Relaxed structures: Ca2Ni4PAs3

In Ca2Ni4PAs3, one As atom in 9 (4-fold site) was replaced by Si, Sn or Sb. All runs used one cell of 30 atoms, in which the atoms and the lattice relaxed.

Ca2Ni4PAs3 (C222), relaxed in r2SCAN (our DFT code):
{"group": "C222", "cell": {"a": 5.752, "b": 5.776, "c": 9.472}, "sites": [["As", "2c", 0, 0.5, 0.5], ["As", "4k", 0.25, 0.25, 0.8659], ["Ca", "4k", 0.25, 0.25, 0.2533], ["Ni", "2a", 0, 0, 0], ["Ni", "2b", 0, 0.5, 0], ["Ni", "4k", 0.25, 0.25, 0.615], ["P", "2d", 0, 0, 0.5]]}

Ca2Ni4PAs3 (C222), relaxed in PBEsol (our DFT code):
{"group": "C222", "cell": {"a": 5.703, "b": 5.72, "c": 9.448}, "sites": [["As", "2c", 0, 0.5, 0.5], ["As", "4k", 0.25, 0.25, 0.8657], ["Ca", "4k", 0.25, 0.25, 0.2529], ["Ni", "2a", 0, 0, 0], ["Ni", "2b", 0, 0.5, 0], ["Ni", "4k", 0.25, 0.25, 0.6173], ["P", "2d", 0, 0, 0.5]]}

Ca2Ni4PAs3 (C222), relaxed in vdW-DF2 (VASP):
{"group": "C222", "cell": {"a": 6.034, "b": 6.06, "c": 9.684}, "sites": [["As", "2c", 0, 0.5, 0.5], ["As", "4k", 0.25, 0.25, 0.8667], ["Ca", "4k", 0.25, 0.25, 0.2516], ["Ni", "2a", 0, 0, 0], ["Ni", "2b", 0, 0.5, 0], ["Ni", "4k", 0.25, 0.25, 0.6143], ["P", "2d", 0, 0, 0.5]]}

Ca2Ni4PAs3 (C222), relaxed in HSE06 (our DFT code):
{"group": "C222", "cell": {"a": 5.763, "b": 5.773, "c": 9.423}, "sites": [["As", "2c", 0, 0.5, 0.5], ["As", "4k", 0.25, 0.25, 0.8693], ["Ca", "4k", 0.25, 0.25, 0.2513], ["Ni", "2a", 0, 0, 0], ["Ni", "2b", 0, 0.5, 0], ["Ni", "4k", 0.25, 0.25, 0.6137], ["P", "2d", 0, 0, 0.5]]}

Ca2Ni4PAs3 (C222), relaxed in LDA (CP2K):
{"group": "C222", "cell": {"a": 5.645, "b": 5.66, "c": 9.379}, "sites": [["As", "2c", 0, 0.5, 0.5], ["As", "4k", 0.25, 0.25, 0.8654], ["Ca", "4k", 0.25, 0.25, 0.2524], ["Ni", "2a", 0, 0, 0], ["Ni", "2b", 0, 0.5, 0], ["Ni", "4k", 0.25, 0.25, 0.618], ["P", "2d", 0, 0, 0.5]]}

Si substituting for As (4-fold site) in Ca2Ni4PAs3 (C222), 1 in 9, relaxed in r2SCAN (our DFT code):
{"group": "C222", "cell": {"a": 5.71, "b": 17.159, "c": 9.535}, "sites": [["As", "4h", 0, 0.1649, 0.5], ["As", "4k", 0.25, 0.25, 0.1354], ["As", "8l", 0.2494, 0.0832, 0.8656], ["Ca", "4k", 0.25, 0.25, 0.7438], ["Ca", "8l", 0.25, 0.0837, 0.2523], ["Ni", "2a", 0, 0, 0], ["Ni", "2b", 0, 0.5, 0], ["Ni", "4g", 0, 0.1673, 0], ["Ni", "4g", 0, 0.3334, 0], ["Ni", "4k", 0.25, 0.25, 0.3858], ["Ni", "8l", 0.2476, 0.4205, 0.6158], ["P", "2d", 0, 0, 0.5], ["P", "4h", 0, 0.339, 0.5], ["Si", "2c", 0, 0.5, 0.5]]}

Si substituting for As (4-fold site) in Ca2Ni4PAs3 (C222), 1 in 9, relaxed in PBEsol (our DFT code):
{"group": "C222", "cell": {"a": 5.667, "b": 17.011, "c": 9.494}, "sites": [["As", "4h", 0, 0.165, 0.5], ["As", "4k", 0.25, 0.25, 0.1354], ["As", "8l", 0.2496, 0.0832, 0.8653], ["Ca", "4k", 0.25, 0.25, 0.7445], ["Ca", "8l", 0.25, 0.0837, 0.2522], ["Ni", "2a", 0, 0, 0], ["Ni", "2b", 0, 0.5, 0], ["Ni", "4g", 0, 0.1672, 0], ["Ni", "4g", 0, 0.3334, 0], ["Ni", "4k", 0.25, 0.25, 0.3835], ["Ni", "8l", 0.2475, 0.4202, 0.6175], ["P", "2d", 0, 0, 0.5], ["P", "4h", 0, 0.3381, 0.5], ["Si", "2c", 0, 0.5, 0.5]]}

Si substituting for As (4-fold site) in Ca2Ni4PAs3 (C222), 1 in 9, relaxed in vdW-DF2 (VASP):
{"group": "C222", "cell": {"a": 5.99, "b": 17.97, "c": 9.744}, "sites": [["As", "4h", 0, 0.165, 0.5], ["As", "4k", 0.25, 0.25, 0.1345], ["As", "8l", 0.2496, 0.0832, 0.8657], ["Ca", "4k", 0.25, 0.25, 0.7456], ["Ca", "8l", 0.2493, 0.4164, 0.251], ["Ni", "2a", 0, 0, 0], ["Ni", "2b", 0, 0.5, 0], ["Ni", "4g", 0, 0.1672, 0], ["Ni", "4g", 0, 0.3334, 0], ["Ni", "4k", 0.25, 0.25, 0.3856], ["Ni", "8l", 0.2442, 0.4217, 0.6129], ["P", "2d", 0, 0, 0.5], ["P", "4h", 0, 0.3382, 0.5], ["Si", "2c", 0, 0.5, 0.5]]}

Si substituting for As (4-fold site) in Ca2Ni4PAs3 (C222), 1 in 9, relaxed in HSE06 (our DFT code):
{"group": "C222", "cell": {"a": 5.708, "b": 17.205, "c": 9.483}, "sites": [["As", "4h", 0, 0.1643, 0.5], ["As", "4k", 0.25, 0.25, 0.1327], ["As", "8l", 0.2495, 0.0832, 0.8686], ["Ca", "4k", 0.25, 0.25, 0.7457], ["Ca", "8l", 0.2497, 0.0839, 0.2507], ["Ni", "2a", 0, 0, 0], ["Ni", "2b", 0, 0.5, 0], ["Ni", "4g", 0, 0.1673, 0], ["Ni", "4g", 0, 0.3334, 0], ["Ni", "4k", 0.25, 0.25, 0.388], ["Ni", "8l", 0.247, 0.4207, 0.615], ["P", "2d", 0, 0, 0.5], ["P", "4h", 0, 0.3383, 0.5], ["Si", "2c", 0, 0.5, 0.5]]}

Sn substituting for As (4-fold site) in Ca2Ni4PAs3 (C222), 1 in 9, relaxed in r2SCAN (our DFT code):
{"group": "C222", "cell": {"a": 5.76, "b": 17.387, "c": 9.574}, "sites": [["As", "4h", 0, 0.1677, 0.5], ["As", "4k", 0.25, 0.25, 0.135], ["As", "8l", 0.2489, 0.0841, 0.8697], ["Ca", "4k", 0.25, 0.25, 0.7466], ["Ca", "8l", 0.2481, 0.0849, 0.2459], ["Ni", "2a", 0, 0, 0], ["Ni", "2b", 0, 0.5, 0], ["Ni", "4g", 0, 0.1688, 0], ["Ni", "4g", 0, 0.3321, 0], ["Ni", "4k", 0.25, 0.25, 0.3857], ["Ni", "8l", 0.2365, 0.0862, 0.6236], ["P", "2d", 0, 0, 0.5], ["P", "4h", 0, 0.3355, 0.5], ["Sn", "2c", 0, 0.5, 0.5]]}

Sn substituting for As (4-fold site) in Ca2Ni4PAs3 (C222), 1 in 9, relaxed in PBEsol (our DFT code):
{"group": "C222", "cell": {"a": 5.715, "b": 17.228, "c": 9.539}, "sites": [["As", "4h", 0, 0.1678, 0.5], ["As", "4k", 0.25, 0.25, 0.1349], ["As", "8l", 0.2492, 0.084, 0.8695], ["Ca", "4k", 0.25, 0.25, 0.7475], ["Ca", "8l", 0.2482, 0.0848, 0.2457], ["Ni", "2a", 0, 0, 0], ["Ni", "2b", 0, 0.5, 0], ["Ni", "4g", 0, 0.1686, 0], ["Ni", "4g", 0, 0.3322, 0], ["Ni", "4k", 0.25, 0.25, 0.3829], ["Ni", "8l", 0.237, 0.0865, 0.6252], ["P", "2d", 0, 0, 0.5], ["P", "4h", 0, 0.3347, 0.5], ["Sn", "2c", 0, 0.5, 0.5]]}

Sn substituting for As (4-fold site) in Ca2Ni4PAs3 (C222), 1 in 9, relaxed in vdW-DF2 (VASP):
{"group": "C222", "cell": {"a": 6.044, "b": 18.207, "c": 9.804}, "sites": [["As", "4h", 0, 0.1676, 0.5], ["As", "4k", 0.25, 0.25, 0.1354], ["As", "8l", 0.2495, 0.0843, 0.8707], ["Ca", "4k", 0.25, 0.25, 0.7481], ["Ca", "8l", 0.2472, 0.0852, 0.2436], ["Ni", "2a", 0, 0, 0], ["Ni", "2b", 0, 0.5, 0], ["Ni", "4g", 0, 0.1693, 0], ["Ni", "4g", 0, 0.3314, 0], ["Ni", "4k", 0.25, 0.25, 0.3867], ["Ni", "8l", 0.2367, 0.0862, 0.6241], ["P", "2d", 0, 0, 0.5], ["P", "4h", 0, 0.335, 0.5], ["Sn", "2c", 0, 0.5, 0.5]]}

Sn substituting for As (4-fold site) in Ca2Ni4PAs3 (C222), 1 in 9, relaxed in HSE06 (our DFT code):
{"group": "C222", "cell": {"a": 5.792, "b": 17.372, "c": 9.505}, "sites": [["As", "4h", 0, 0.1669, 0.5], ["As", "4k", 0.25, 0.25, 0.1325], ["As", "8l", 0.2495, 0.0841, 0.8743], ["Ca", "4k", 0.25, 0.25, 0.748], ["Ca", "8l", 0.2477, 0.0851, 0.244], ["Ni", "2a", 0, 0, 0], ["Ni", "2b", 0, 0.5, 0], ["Ni", "4g", 0, 0.1692, 0], ["Ni", "4g", 0, 0.3315, 0], ["Ni", "4k", 0.25, 0.25, 0.3894], ["Ni", "8l", 0.2364, 0.0862, 0.6236], ["P", "2d", 0, 0, 0.5], ["P", "4h", 0, 0.3353, 0.5], ["Sn", "2c", 0, 0.5, 0.5]]}

Sb substituting for As (4-fold site) in Ca2Ni4PAs3 (C222), 1 in 9, relaxed in r2SCAN (our DFT code):
{"group": "C222", "cell": {"a": 5.782, "b": 17.425, "c": 9.544}, "sites": [["As", "4h", 0, 0.168, 0.5], ["As", "4k", 0.25, 0.25, 0.1345], ["As", "8l", 0.2496, 0.084, 0.8693], ["Ca", "4k", 0.25, 0.25, 0.7477], ["Ca", "8l", 0.2473, 0.0847, 0.2467], ["Ni", "2a", 0, 0, 0], ["Ni", "2b", 0, 0.5, 0], ["Ni", "4g", 0, 0.1684, 0], ["Ni", "4g", 0, 0.332, 0], ["Ni", "4k", 0.25, 0.25, 0.385], ["Ni", "8l", 0.24, 0.087, 0.6218], ["P", "2d", 0, 0, 0.5], ["P", "4h", 0, 0.3326, 0.5], ["Sb", "2c", 0, 0.5, 0.5]]}

Sb substituting for As (4-fold site) in Ca2Ni4PAs3 (C222), 1 in 9, relaxed in PBEsol (our DFT code):
{"group": "C222", "cell": {"a": 5.733, "b": 17.267, "c": 9.514}, "sites": [["As", "4h", 0, 0.168, 0.5], ["As", "4k", 0.25, 0.25, 0.1345], ["As", "8l", 0.2498, 0.0839, 0.8692], ["Ca", "4k", 0.25, 0.25, 0.7483], ["Ca", "8l", 0.2475, 0.0846, 0.2465], ["Ni", "2a", 0, 0, 0], ["Ni", "2b", 0, 0.5, 0], ["Ni", "4g", 0, 0.1682, 0], ["Ni", "4g", 0, 0.3321, 0], ["Ni", "4k", 0.25, 0.25, 0.3823], ["Ni", "8l", 0.2403, 0.0871, 0.6238], ["P", "2d", 0, 0, 0.5], ["P", "4h", 0, 0.3322, 0.5], ["Sb", "2c", 0, 0.5, 0.5]]}

Sb substituting for As (4-fold site) in Ca2Ni4PAs3 (C222), 1 in 9, relaxed in vdW-DF2 (VASP):
{"group": "C222", "cell": {"a": 6.069, "b": 18.26, "c": 9.762}, "sites": [["As", "4h", 0, 0.1678, 0.5], ["As", "4k", 0.25, 0.25, 0.1344], ["As", "8l", 0.25, 0.416, 0.8702], ["Ca", "4k", 0.25, 0.25, 0.7492], ["Ca", "8l", 0.246, 0.085, 0.2443], ["Ni", "2a", 0, 0, 0], ["Ni", "2b", 0, 0.5, 0], ["Ni", "4g", 0, 0.1686, 0], ["Ni", "4g", 0, 0.3317, 0], ["Ni", "4k", 0.25, 0.25, 0.386], ["Ni", "8l", 0.2398, 0.087, 0.6218], ["P", "2d", 0, 0, 0.5], ["P", "4h", 0, 0.3323, 0.5], ["Sb", "2c", 0, 0.5, 0.5]]}

Sb substituting for As (4-fold site) in Ca2Ni4PAs3 (C222), 1 in 9, relaxed in HSE06 (our DFT code):
{"group": "C222", "cell": {"a": 5.819, "b": 17.397, "c": 9.471}, "sites": [["As", "4h", 0, 0.1675, 0.5], ["As", "4k", 0.25, 0.25, 0.1316], ["As", "8l", 0.2499, 0.4161, 0.8741], ["Ca", "4k", 0.25, 0.25, 0.7493], ["Ca", "8l", 0.2467, 0.0846, 0.2449], ["Ni", "2a", 0, 0, 0], ["Ni", "2b", 0, 0.5, 0], ["Ni", "4g", 0, 0.1688, 0], ["Ni", "4g", 0, 0.3315, 0], ["Ni", "4k", 0.25, 0.25, 0.3881], ["Ni", "8l", 0.2414, 0.0876, 0.6218], ["P", "2d", 0, 0, 0.5], ["P", "4h", 0, 0.3324, 0.5], ["Sb", "2c", 0, 0.5, 0.5]]}

Sb substituting for As (4-fold site) in Ca2Ni4PAs3 (C222), 1 in 9, relaxed in LDA (CP2K):
{"group": "C222", "cell": {"a": 5.678, "b": 17.098, "c": 9.442}, "sites": [["As", "4h", 0, 0.168, 0.5], ["As", "4k", 0.25, 0.25, 0.1348], ["As", "8l", 0.2498, 0.084, 0.869], ["Ca", "4k", 0.25, 0.25, 0.749], ["Ca", "8l", 0.2474, 0.0845, 0.2458], ["Ni", "2a", 0, 0, 0], ["Ni", "2b", 0, 0.5, 0], ["Ni", "4g", 0, 0.1683, 0], ["Ni", "4g", 0, 0.332, 0], ["Ni", "4k", 0.25, 0.25, 0.3814], ["Ni", "8l", 0.2399, 0.0874, 0.6246], ["P", "2d", 0, 0, 0.5], ["P", "4h", 0, 0.3318, 0.5], ["Sb", "2c", 0, 0.5, 0.5]]}
